Trigonal HfWN2 from first principles

HfWN2 was built from HfMoN2 (P-3m1; itself made from MoN by substitution) by replacing Mo by W.

GPAW relaxed the cell in PBE, with GPAW's PBE PAW data sets, plane waves to 850 eV, Gaussian smearing of 0.1 eV. A copy was also relaxed with the machine-learned potential PET-OMat-S.

Computing times, on virtual CPUs of a shared server
Method | k-points | One run
PBE (GPAW) | 15×15×7 | 2.3 min on 2 CPUs
r2SCAN (VASP) | 15×15×7 | not given
PET-OMat-S | n/a | under 1 s on 1 CPU
One run is the wall time to compute the 4-atom cell from scratch, at fixed geometry with those k-points, plus any analysis of its bands, orbitals and charges, which differs between methods.

A machine-learned potential finds that this structure, once disturbed, distorts and gains at least 19 meV per atom. The Fermi velocity is from interpolated bands, which at times puts it 10 to 20% too low. The density of states is a broadened average over interpolated bands, and can be 20% or more from the value at the Fermi level itself.

The crystal is trigonal (P-3m1). Its primitive cell in fractional coordinates:
a, b, c = 2.94, 2.94, 5.893 Å; α, β, γ = 90°, 90°, 120°
N 0.6667 0.3333 0.261
N 0.3333 0.6667 0.739
W 0 0 0.5
Hf 0 0 0

Property | PBE | PET-OMat-S
Formation energy (eV/atom) | −0.728 | −0.804
Volume per atom (Å³) | 11.02 | 11.00
Bulk modulus (GPa) | n/a | 309
Density of states at E_F (states/eV per atom) | 0.18 | n/a
Mean Fermi velocity (10⁵ m/s) | 4.2 | n/a

It has no band gap in PBE, and the states at the Fermi level are mainly W d and Hf d.

At 0 K, PET-OMat-S finds it unstable, with imaginary vibration in a supercell of 16 atoms (down to 138i cm⁻¹).